Relaxed structures: Ga3AlB4N8

The amount of Hg in Ga3AlB4N8 was varied, by putting it in place of one B atom (site 1 of 4) in cells of 64 and 16 atoms. In each cell the atoms and the lattice relaxed.

Ga3AlB4N8 (P3m1), relaxed in PBEsol (our DFT code):
{"group": "P3m1", "cell": {"a": 2.865, "c": 19.05}, "sites": [["Al", "1b", "1/3", "2/3", 0.2579], ["B", "1b", "1/3", "2/3", 0.4935], ["B", "1b", "1/3", "2/3", 0.9968], ["B", "1c", "2/3", "1/3", 0.3846], ["B", "1c", "2/3", "1/3", 0.8878], ["Ga", "1b", "1/3", "2/3", 0.7592], ["Ga", "1c", "2/3", "1/3", 0.1195], ["Ga", "1c", "2/3", "1/3", 0.616], ["N", "1b", "1/3", "2/3", 0.0759], ["N", "1b", "1/3", "2/3", 0.3569], ["N", "1b", "1/3", "2/3", 0.5726], ["N", "1b", "1/3", "2/3", 0.8608], ["N", "1c", "2/3", "1/3", 0.2191], ["N", "1c", "2/3", "1/3", 0.4654], ["N", "1c", "2/3", "1/3", 0.7153], ["N", "1c", "2/3", "1/3", 0.9688]]}

Ga3AlB4N8 (P3m1), relaxed in HSEsol (VASP):
{"group": "P3m1", "cell": {"a": 2.849, "c": 18.903}, "sites": [["Al", "1b", "1/3", "2/3", 0.2577], ["B", "1b", "1/3", "2/3", 0.4936], ["B", "1b", "1/3", "2/3", 0.9969], ["B", "1c", "2/3", "1/3", 0.3845], ["B", "1c", "2/3", "1/3", 0.8877], ["Ga", "1b", "1/3", "2/3", 0.7588], ["Ga", "1c", "2/3", "1/3", 0.1193], ["Ga", "1c", "2/3", "1/3", 0.6159], ["N", "1b", "1/3", "2/3", 0.0764], ["N", "1b", "1/3", "2/3", 0.3567], ["N", "1b", "1/3", "2/3", 0.5731], ["N", "1b", "1/3", "2/3", 0.8604], ["N", "1c", "2/3", "1/3", 0.2191], ["N", "1c", "2/3", "1/3", 0.4656], ["N", "1c", "2/3", "1/3", 0.7154], ["N", "1c", "2/3", "1/3", 0.9689]]}

Ga3AlB4N8 (P3m1), relaxed in HSE06 (our DFT code):
{"group": "P3m1", "cell": {"a": 2.865, "c": 18.988}, "sites": [["Al", "1b", "1/3", "2/3", 0.2578], ["B", "1b", "1/3", "2/3", 0.4934], ["B", "1b", "1/3", "2/3", 0.997], ["B", "1c", "2/3", "1/3", 0.3846], ["B", "1c", "2/3", "1/3", 0.888], ["Ga", "1b", "1/3", "2/3", 0.7589], ["Ga", "1c", "2/3", "1/3", 0.1193], ["Ga", "1c", "2/3", "1/3", 0.6156], ["N", "1b", "1/3", "2/3", 0.0763], ["N", "1b", "1/3", "2/3", 0.3567], ["N", "1b", "1/3", "2/3", 0.5727], ["N", "1b", "1/3", "2/3", 0.8607], ["N", "1c", "2/3", "1/3", 0.2194], ["N", "1c", "2/3", "1/3", 0.4654], ["N", "1c", "2/3", "1/3", 0.7153], ["N", "1c", "2/3", "1/3", 0.9689]]}

Hg substituting for B (site 1 of 4) in Ga3AlB4N8 (P3m1), 6.25% Hg, relaxed in r2SCAN (our DFT code):
{"group": "P3m1", "cell": {"a": 5.833, "c": 19.151}, "sites": [["Al", "1b", "1/3", "2/3", 0.2548], ["Al", "3d", 0.3409, 0.1704, 0.2529], ["B", "1a", 0, 0, 0.8879], ["B", "1b", "1/3", "2/3", 0.4933], ["B", "1b", "1/3", "2/3", 0.9963], ["B", "3d", 0.3241, 0.1621, 0.5003], ["B", "3d", 0.3327, 0.1663, 0.9965], ["B", "3d", 0.5001, 0.0002, 0.888], ["B", "3d", 0.512, 0.024, 0.3847], ["Ga", "1a", 0, 0, 0.1173], ["Ga", "1a", 0, 0, 0.6181], ["Ga", "1b", "1/3", "2/3", 0.7601], ["Ga", "3d", 0.0009, 0.5005, 0.116], ["Ga", "3d", 0.0034, 0.5017, 0.6185], ["Ga", "3d", 0.3333, 0.1666, 0.7593], ["Hg", "1a", 0, 0, 0.3757], ["N", "1a", 0, 0, 0.2184], ["N", "1a", 0, 0, 0.484], ["N", "1a", 0, 0, 0.7176], ["N", "1a", 0, 0, 0.9682], ["N", "1b", "1/3", "2/3", 0.0747], ["N", "1b", "1/3", "2/3", 0.3528], ["N", "1b", "1/3", "2/3", 0.5736], ["N", "1b", "1/3", "2/3", 0.8609], ["N", "3d", 0.0012, 0.5006, 0.7178], ["N", "3d", 0.0013, 0.5006, 0.4662], ["N", "3d", 0.0025, 0.5012, 0.2155], ["N", "3d", 0.3326, 0.1663, 0.0753], ["N", "3d", 0.3334, 0.1667, 0.8606], ["N", "3d", 0.3378, 0.1689, 0.5786], ["N", "3d", 0.4026, 0.2013, 0.3504], ["N", "3d", 0.5001, 0.0001, 0.9682]]}

Hg substituting for B (site 1 of 4) in Ga3AlB4N8 (P3m1), 6.25% Hg, relaxed in PBEsol (our DFT code):
{"group": "P3m1", "cell": {"a": 5.815, "c": 19.174}, "sites": [["Al", "1b", "1/3", "2/3", 0.2553], ["Al", "3d", 0.3403, 0.1702, 0.2533], ["B", "1a", 0, 0, 0.8878], ["B", "1b", "1/3", "2/3", 0.4932], ["B", "1b", "1/3", "2/3", 0.9956], ["B", "3d", 0.3263, 0.1631, 0.4995], ["B", "3d", 0.3326, 0.1663, 0.996], ["B", "3d", 0.5002, 0.0004, 0.8878], ["B", "3d", 0.5107, 0.0213, 0.3848], ["Ga", "1a", 0, 0, 0.1173], ["Ga", "1a", 0, 0, 0.6181], ["Ga", "1b", "1/3", "2/3", 0.7607], ["Ga", "3d", 0.0012, 0.5006, 0.1163], ["Ga", "3d", 0.0035, 0.5018, 0.6189], ["Ga", "3d", 0.3331, 0.1665, 0.7597], ["Hg", "1a", 0, 0, 0.3754], ["N", "1a", 0, 0, 0.2179], ["N", "1a", 0, 0, 0.4834], ["N", "1a", 0, 0, 0.7174], ["N", "1a", 0, 0, 0.9682], ["N", "1b", "1/3", "2/3", 0.0741], ["N", "1b", "1/3", "2/3", 0.3541], ["N", "1b", "1/3", "2/3", 0.5734], ["N", "1b", "1/3", "2/3", 0.8615], ["N", "3d", 0.0006, 0.5003, 0.4664], ["N", "3d", 0.0014, 0.5007, 0.7178], ["N", "3d", 0.0028, 0.5014, 0.2154], ["N", "3d", 0.3328, 0.1664, 0.0748], ["N", "3d", 0.3333, 0.1667, 0.861], ["N", "3d", 0.3382, 0.1691, 0.578], ["N", "3d", 0.4028, 0.2014, 0.351], ["N", "3d", 0.5003, 0.0007, 0.9681]]}

Hg substituting for B (site 1 of 4) in Ga3AlB4N8 (P3m1), 6.25% Hg, relaxed in HSE06 (our DFT code):
{"group": "P3m1", "cell": {"a": 5.816, "c": 19.116}, "sites": [["Al", "1b", "1/3", "2/3", 0.2552], ["Al", "3d", 0.3409, 0.1704, 0.253], ["B", "1a", 0, 0, 0.8879], ["B", "1b", "1/3", "2/3", 0.4932], ["B", "1b", "1/3", "2/3", 0.9957], ["B", "3d", 0.325, 0.1625, 0.4998], ["B", "3d", 0.3328, 0.1664, 0.9961], ["B", "3d", 0.5001, 0.0002, 0.888], ["B", "3d", 0.5107, 0.0215, 0.3847], ["Ga", "1a", 0, 0, 0.1173], ["Ga", "1a", 0, 0, 0.6178], ["Ga", "1b", "1/3", "2/3", 0.7605], ["Ga", "3d", 0.0012, 0.5006, 0.1159], ["Ga", "3d", 0.0034, 0.5017, 0.6185], ["Ga", "3d", 0.3331, 0.1666, 0.7595], ["Hg", "1a", 0, 0, 0.3757], ["N", "1a", 0, 0, 0.2184], ["N", "1a", 0, 0, 0.4837], ["N", "1a", 0, 0, 0.7175], ["N", "1a", 0, 0, 0.9683], ["N", "1b", "1/3", "2/3", 0.0743], ["N", "1b", "1/3", "2/3", 0.3536], ["N", "1b", "1/3", "2/3", 0.5736], ["N", "1b", "1/3", "2/3", 0.8615], ["N", "3d", 0.0007, 0.5004, 0.4662], ["N", "3d", 0.0014, 0.5007, 0.7179], ["N", "3d", 0.0028, 0.5014, 0.2155], ["N", "3d", 0.3325, 0.1663, 0.0751], ["N", "3d", 0.3336, 0.1668, 0.861], ["N", "3d", 0.3382, 0.1691, 0.5782], ["N", "3d", 0.4025, 0.2012, 0.3507], ["N", "3d", 0.5001, 0.0002, 0.9683]]}

Hg substituting for B (site 1 of 4) in Ga3AlB4N8 (P3m1), 25% Hg, spin-polarized, relaxed in r2SCAN (our DFT code):
16
Lattice="2.945 0 0 -1.4725 2.5505 0 0 0 20.5143" pbc="T T T"
N 0 1.7 1.268
Ga 1.473 0.85 2.051
N 1.473 0.85 3.958
Al 0 1.7 4.659
N 0 1.7 6.515
Hg 1.473 0.85 8.096
N 1.473 0.85 10.265
B 0 1.7 10.762
N 0 1.7 12.274
Ga 1.473 0.85 13.056
N 1.473 0.85 14.954
Ga 0 1.7 15.745
N 0 1.7 17.677
B 1.473 0.85 18.205
N 1.473 0.85 19.735
B 0 1.7 20.28

Hg substituting for B (site 1 of 4) in Ga3AlB4N8 (P3m1), 25% Hg, spin-polarized, relaxed in PBEsol (our DFT code):
16
Lattice="2.9344 0 0 -1.4672 2.5412 0 0 0 20.5054" pbc="T T T"
N 0 1.694 1.263
Ga 1.467 0.847 2.06
N 1.467 0.847 3.964
Al 0 1.694 4.679
N 0 1.694 6.541
Hg 1.467 0.847 8.088
N 1.467 0.847 10.248
B 0 1.694 10.735
N 0 1.694 12.25
Ga 1.467 0.847 13.045
N 1.467 0.847 14.941
Ga 0 1.694 15.743
N 0 1.694 17.677
B 1.467 0.847 18.194
N 1.467 0.847 19.728
B 0 1.694 20.265
